Relaxed structures: GaPSe3Te

In GaPSe3Te, a fraction x of the P atoms was replaced by As. Every composition used one cell of 12 atoms with 2 of these sites, and the atoms and the lattice relaxed.

GaPSe3Te (P1), relaxed in PBEsol (our DFT code):
12
Lattice="2.8295 -2.7767 4.8342 -2.9014 3.1236 4.8648 -5.591 -5.8621 0.034" pbc="T T T"
P 0.086 -2.778 2.446
P -5.575 -2.759 2.478
Se -4.405 -4.232 3.68
Se -1.22 -1.414 3.661
Ga -2.846 -2.789 4.87
Ga -2.916 3.092 4.868
Te -4.333 -6.815 5.901
Te -4.403 -0.934 5.9
Se -7.03 -4.174 6.22
Se -1.369 -4.193 6.188
Se -4.051 -4.172 8.527
Se -1.645 -1.127 8.512

GaPSe3Te (P1), relaxed in LDA (SIESTA):
12
Lattice="2.7568 -2.6975 4.9348 -2.8103 3.0124 4.9436 -5.3997 -5.6424 0.0369" pbc="T T T"
P -5.374 -2.659 2.519
P 0.109 -2.693 2.496
Se -1.171 -1.285 3.727
Se -4.265 -4.171 3.769
Ga -2.823 2.976 4.95
Ga -2.739 -2.7 4.964
Te -4.256 -6.572 6.012
Te -4.339 -0.896 5.998
Se -6.7 -4.008 6.319
Se -1.216 -4.042 6.296
Se -3.897 -3.949 8.685
Se -1.592 -1.192 8.69

GaAsSe3Te (P1), relaxed in PBEsol (our DFT code):
12
Lattice="2.1142 -2.7973 4.7963 -3.6951 4.4832 6.3044 -4.2511 -6.4799 -0.1002" pbc="T T T"
As -0.481 -2.671 2.301
Se -4.254 -3.91 4.18
Se -1.178 -1.083 4.227
Ga -2.815 -2.473 5.45
Te 0.676 -1.155 6.008
Ga -7.845 -2.073 6.154
Te -4.354 -0.754 6.712
Se -1.552 -3.76 7.032
Se -6.583 -3.36 7.736
As -3.397 -5.068 7.801
Se -4.094 -3.48 9.727
Se -2.919 0.173 9.78

GaAsSe3Te (P1), relaxed in r2SCAN (our DFT code):
12
Lattice="2.2416 -2.7658 4.9643 -3.8566 4.9599 6.8058 -4.0508 -6.4987 -0.3585" pbc="T T T"
As -0.431 -2.652 2.513
Se -4.202 -3.649 4.374
Se -1.05 -1.018 4.355
Te -3.141 -7.42 5.639
Ga -2.772 -2.264 5.696
Te -4.165 -0.308 6.739
Ga -3.795 4.848 6.796
Se -1.498 -3.516 7.286
Se -6.572 -2.902 8.027
As -3.264 -4.804 8.218
Se -3.883 -3.17 10.061
Se -2.984 0.698 10.438
